Relaxed structures: InGaAl5P7

In InGaAl5P7, every P atom was replaced by N, As or Sb. Each began in the structure of InGaAl5P7, and the atoms and the lattice relaxed within its symmetry.

InGaAl5P7 (R3m), relaxed in PBEsol+D3(BJ) (VASP):
{"group": "R3m", "cell": {"a": 3.873, "c": 66.479}, "sites": [["Al", "3a", 0, 0, 0.0021], ["Al", "3a", 0, 0, 0.1423], ["Al", "3a", 0, 0, 0.5693], ["Al", "3a", 0, 0, 0.7156], ["Al", "3a", 0, 0, 0.8558], ["Ga", "3a", 0, 0, 0.429], ["In", "3a", 0, 0, 0.2862], ["P", "3a", 0, 0, 0.0374], ["P", "3a", 0, 0, 0.1777], ["P", "3a", 0, 0, 0.324], ["P", "3a", 0, 0, 0.4642], ["P", "3a", 0, 0, 0.6044], ["P", "3a", 0, 0, 0.7509], ["P", "3a", 0, 0, 0.8912]]}

InGaAl5N7 (R3m), relaxed in PBEsol (our DFT code):
{"group": "R3m", "cell": {"a": 3.163, "c": 54.653}, "sites": [["Al", "3a", 0, 0, 0.0034], ["Al", "3a", 0, 0, 0.1428], ["Al", "3a", 0, 0, 0.5679], ["Al", "3a", 0, 0, 0.7159], ["Al", "3a", 0, 0, 0.8554], ["Ga", "3a", 0, 0, 0.4294], ["In", "3a", 0, 0, 0.2862], ["N", "3a", 0, 0, 0.0381], ["N", "3a", 0, 0, 0.1774], ["N", "3a", 0, 0, 0.326], ["N", "3a", 0, 0, 0.4651], ["N", "3a", 0, 0, 0.602], ["N", "3a", 0, 0, 0.7504], ["N", "3a", 0, 0, 0.8901]]}

InGaAl5N7 (R3m), relaxed in r2SCAN (our DFT code):
{"group": "R3m", "cell": {"a": 3.16, "c": 54.642}, "sites": [["Al", "3a", 0, 0, 0.0035], ["Al", "3a", 0, 0, 0.1428], ["Al", "3a", 0, 0, 0.5678], ["Al", "3a", 0, 0, 0.716], ["Al", "3a", 0, 0, 0.8554], ["Ga", "3a", 0, 0, 0.4295], ["In", "3a", 0, 0, 0.2862], ["N", "3a", 0, 0, 0.0381], ["N", "3a", 0, 0, 0.1774], ["N", "3a", 0, 0, 0.326], ["N", "3a", 0, 0, 0.4652], ["N", "3a", 0, 0, 0.6018], ["N", "3a", 0, 0, 0.7503], ["N", "3a", 0, 0, 0.89]]}

InGaAl5As7 (R3m), relaxed in PBEsol (our DFT code):
{"group": "R3m", "cell": {"a": 4.052, "c": 69.52}, "sites": [["Al", "3a", 0, 0, 0.0019], ["Al", "3a", 0, 0, 0.1424], ["Al", "3a", 0, 0, 0.5694], ["Al", "3a", 0, 0, 0.7154], ["Al", "3a", 0, 0, 0.8559], ["As", "3a", 0, 0, 0.0373], ["As", "3a", 0, 0, 0.1778], ["As", "3a", 0, 0, 0.3239], ["As", "3a", 0, 0, 0.4643], ["As", "3a", 0, 0, 0.6045], ["As", "3a", 0, 0, 0.7508], ["As", "3a", 0, 0, 0.8913], ["Ga", "3a", 0, 0, 0.429], ["In", "3a", 0, 0, 0.2861]]}

InGaAl5As7 (R3m), relaxed in r2SCAN (our DFT code):
{"group": "R3m", "cell": {"a": 4.055, "c": 69.633}, "sites": [["Al", "3a", 0, 0, 0.1441], ["Al", "3a", 0, 0, 0.2845], ["Al", "3a", 0, 0, 0.4306], ["Al", "3a", 0, 0, 0.8576], ["Al", "3a", 0, 0, 0.9981], ["As", "3a", 0, 0, 0.1087], ["As", "3a", 0, 0, 0.2493], ["As", "3a", 0, 0, 0.3956], ["As", "3a", 0, 0, 0.5357], ["As", "3a", 0, 0, 0.6761], ["As", "3a", 0, 0, 0.8223], ["As", "3a", 0, 0, 0.9627], ["Ga", "3a", 0, 0, 0.571], ["In", "3a", 0, 0, 0.7139]]}

InGaAl5Sb7 (R3m), relaxed in PBEsol (our DFT code):
{"group": "R3m", "cell": {"a": 4.387, "c": 75.146}, "sites": [["Al", "3a", 0, 0, 0.1439], ["Al", "3a", 0, 0, 0.2847], ["Al", "3a", 0, 0, 0.4302], ["Al", "3a", 0, 0, 0.8577], ["Al", "3a", 0, 0, 0.9984], ["Ga", "3a", 0, 0, 0.5711], ["In", "3a", 0, 0, 0.7139], ["Sb", "3a", 0, 0, 0.1084], ["Sb", "3a", 0, 0, 0.2492], ["Sb", "3a", 0, 0, 0.3949], ["Sb", "3a", 0, 0, 0.5359], ["Sb", "3a", 0, 0, 0.6765], ["Sb", "3a", 0, 0, 0.8222], ["Sb", "3a", 0, 0, 0.9629]]}

InGaAl5Sb7 (R3m), relaxed in PBEsol+D3(BJ) (VASP):
{"group": "R3m", "cell": {"a": 4.347, "c": 74.469}, "sites": [["Al", "3a", 0, 0, 0.0016], ["Al", "3a", 0, 0, 0.1422], ["Al", "3a", 0, 0, 0.5698], ["Al", "3a", 0, 0, 0.7154], ["Al", "3a", 0, 0, 0.856], ["Ga", "3a", 0, 0, 0.4288], ["In", "3a", 0, 0, 0.2862], ["Sb", "3a", 0, 0, 0.0371], ["Sb", "3a", 0, 0, 0.1778], ["Sb", "3a", 0, 0, 0.3235], ["Sb", "3a", 0, 0, 0.4641], ["Sb", "3a", 0, 0, 0.6051], ["Sb", "3a", 0, 0, 0.7509], ["Sb", "3a", 0, 0, 0.8916]]}

InGaAl5As7 (R3m), held on the lattice of InGaAl5P7, relaxed in HSE06 (our DFT code):
{"group": "R3m", "cell": {"a": 3.912, "c": 67.178}, "sites": [["Al", "3a", 0, 0, 0.002], ["Al", "3a", 0, 0, 0.1423], ["Al", "3a", 0, 0, 0.5692], ["Al", "3a", 0, 0, 0.7155], ["Al", "3a", 0, 0, 0.8558], ["As", "3a", 0, 0, 0.0374], ["As", "3a", 0, 0, 0.1777], ["As", "3a", 0, 0, 0.3241], ["As", "3a", 0, 0, 0.4643], ["As", "3a", 0, 0, 0.6043], ["As", "3a", 0, 0, 0.7508], ["As", "3a", 0, 0, 0.8912], ["Ga", "3a", 0, 0, 0.429], ["In", "3a", 0, 0, 0.2864]]}

InGaAl5As7 (R3m), held on the lattice of InGaAl5P7, relaxed in PBEsol (our DFT code):
{"group": "R3m", "cell": {"a": 3.905, "c": 67.02}, "sites": [["Al", "3a", 0, 0, 0.002], ["Al", "3a", 0, 0, 0.1423], ["Al", "3a", 0, 0, 0.5692], ["Al", "3a", 0, 0, 0.7155], ["Al", "3a", 0, 0, 0.8558], ["As", "3a", 0, 0, 0.0374], ["As", "3a", 0, 0, 0.1777], ["As", "3a", 0, 0, 0.3241], ["As", "3a", 0, 0, 0.4643], ["As", "3a", 0, 0, 0.6043], ["As", "3a", 0, 0, 0.7508], ["As", "3a", 0, 0, 0.8912], ["Ga", "3a", 0, 0, 0.4289], ["In", "3a", 0, 0, 0.2865]]}

InGaAl5As7 (R3m), held on the lattice of InGaAl5P7, relaxed in r2SCAN (our DFT code):
{"group": "R3m", "cell": {"a": 3.912, "c": 67.192}, "sites": [["Al", "3a", 0, 0, 0.1442], ["Al", "3a", 0, 0, 0.2845], ["Al", "3a", 0, 0, 0.4308], ["Al", "3a", 0, 0, 0.8577], ["Al", "3a", 0, 0, 0.998], ["As", "3a", 0, 0, 0.1088], ["As", "3a", 0, 0, 0.2492], ["As", "3a", 0, 0, 0.3958], ["As", "3a", 0, 0, 0.5357], ["As", "3a", 0, 0, 0.6759], ["As", "3a", 0, 0, 0.8223], ["As", "3a", 0, 0, 0.9626], ["Ga", "3a", 0, 0, 0.571], ["In", "3a", 0, 0, 0.7136]]}
